Relaxed structures: Pd2BiTe3

In Pd2BiTe3, every Bi atom was replaced by As or Sb. Each began in the structure of Pd2BiTe3, and the atoms and the lattice relaxed within its symmetry.

Pd2BiTe3 (P-3m1), relaxed in PBEsol (our DFT code):
{"group": "P-3m1", "cell": {"a": 8.108, "c": 5.183}, "sites": [["Bi", "2d", "1/3", "2/3", 0.2997], ["Pd", "1a", 0, 0, 0], ["Pd", "3e", 0, 0.5, 0], ["Te", "6i", 0.1708, 0.3417, 0.7452]]}

Pd2BiTe3 (P-3m1), relaxed in SG4 (VASP):
{"group": "P-3m1", "cell": {"a": 8.087, "c": 5.14}, "sites": [["Bi", "2d", "1/3", "2/3", 0.3006], ["Pd", "1a", 0, 0, 0], ["Pd", "3e", 0, 0.5, 0], ["Te", "6i", 0.1704, 0.3407, 0.7428]]}

Pd2BiTe3 (P-3m1), relaxed in HSE06 (our DFT code):
{"group": "P-3m1", "cell": {"a": 8.18, "c": 5.231}, "sites": [["Bi", "2d", "1/3", "2/3", 0.3069], ["Pd", "1a", 0, 0, 0], ["Pd", "3e", 0, 0.5, 0], ["Te", "6i", 0.1732, 0.3465, 0.752]]}

Pd2BiTe3 (P-3m1), relaxed in HISS (our DFT code):
{"group": "P-3m1", "cell": {"a": 8.177, "c": 5.225}, "sites": [["Bi", "2d", "1/3", "2/3", 0.3119], ["Pd", "1a", 0, 0, 0], ["Pd", "3e", 0, 0.5, 0], ["Te", "6i", 0.1741, 0.3483, 0.7539]]}

Pd2BiTe3 (P-3m1), relaxed in rev-vdW-DF2 (CP2K):
{"group": "P-3m1", "cell": {"a": 8.232, "c": 5.44}, "sites": [["Bi", "2d", "1/3", "2/3", 0.3022], ["Pd", "1a", 0, 0, 0], ["Pd", "3e", 0, 0.5, 0], ["Te", "6i", 0.1717, 0.3433, 0.7467]]}

Pd2AsTe3 (P-3m1), relaxed in SG4 (VASP):
{"group": "P-3m1", "cell": {"a": 7.948, "c": 4.84}, "sites": [["As", "2d", "1/3", "2/3", 0.2493], ["Pd", "1a", 0, 0, 0], ["Pd", "3e", 0, 0.5, 0], ["Te", "6i", 0.1713, 0.3426, 0.7218]]}

Pd2AsTe3 (P-3m1), relaxed in HSE06 (our DFT code):
{"group": "P-3m1", "cell": {"a": 8.023, "c": 4.951}, "sites": [["As", "2d", "1/3", "2/3", 0.2326], ["Pd", "1a", 0, 0, 0], ["Pd", "3e", 0, 0.5, 0], ["Te", "6i", 0.171, 0.3421, 0.7317]]}

Pd2AsTe3 (P-3m1), relaxed in HISS (our DFT code):
{"group": "P-3m1", "cell": {"a": 8.014, "c": 4.987}, "sites": [["As", "2d", "1/3", "2/3", 0.2238], ["Pd", "1a", 0, 0, 0], ["Pd", "3e", 0, 0.5, 0], ["Te", "6i", 0.1708, 0.3415, 0.7364]]}

Pd2AsTe3 (P-3m1), relaxed in rev-vdW-DF2 (CP2K):
{"group": "P-3m1", "cell": {"a": 8.092, "c": 5.124}, "sites": [["As", "2d", "1/3", "2/3", 0.2397], ["Pd", "1a", 0, 0, 0], ["Pd", "3e", 0, 0.5, 0], ["Te", "6i", 0.171, 0.3421, 0.7259]]}

Pd2SbTe3 (P-3m1), relaxed in PBEsol (our DFT code):
{"group": "P-3m1", "cell": {"a": 8.08, "c": 5.021}, "sites": [["Pd", "1a", 0, 0, 0], ["Pd", "3e", 0, 0.5, 0], ["Sb", "2d", "1/3", "2/3", 0.2815], ["Te", "6i", 0.1705, 0.3409, 0.735]]}

Pd2SbTe3 (P-3m1), relaxed in SG4 (VASP):
{"group": "P-3m1", "cell": {"a": 8.059, "c": 4.97}, "sites": [["Pd", "1a", 0, 0, 0], ["Pd", "3e", 0, 0.5, 0], ["Sb", "2d", "1/3", "2/3", 0.2827], ["Te", "6i", 0.1702, 0.3405, 0.7322]]}

Pd2SbTe3 (P-3m1), relaxed in HSE06 (our DFT code):
{"group": "P-3m1", "cell": {"a": 8.14, "c": 5.051}, "sites": [["Pd", "1a", 0, 0, 0], ["Pd", "3e", 0, 0.5, 0], ["Sb", "2d", "1/3", "2/3", 0.2833], ["Te", "6i", 0.172, 0.3439, 0.7409]]}

Pd2SbTe3 (P-3m1), relaxed in HISS (our DFT code):
{"group": "P-3m1", "cell": {"a": 8.133, "c": 5.052}, "sites": [["Pd", "1a", 0, 0, 0], ["Pd", "3e", 0, 0.5, 0], ["Sb", "2d", "1/3", "2/3", 0.2837], ["Te", "6i", 0.1725, 0.345, 0.7437]]}

Pd2SbTe3 (P-3m1), relaxed in rev-vdW-DF2 (CP2K):
{"group": "P-3m1", "cell": {"a": 8.208, "c": 5.269}, "sites": [["Pd", "1a", 0, 0, 0], ["Pd", "3e", 0, 0.5, 0], ["Sb", "2d", "1/3", "2/3", 0.2825], ["Te", "6i", 0.1709, 0.3417, 0.7372]]}
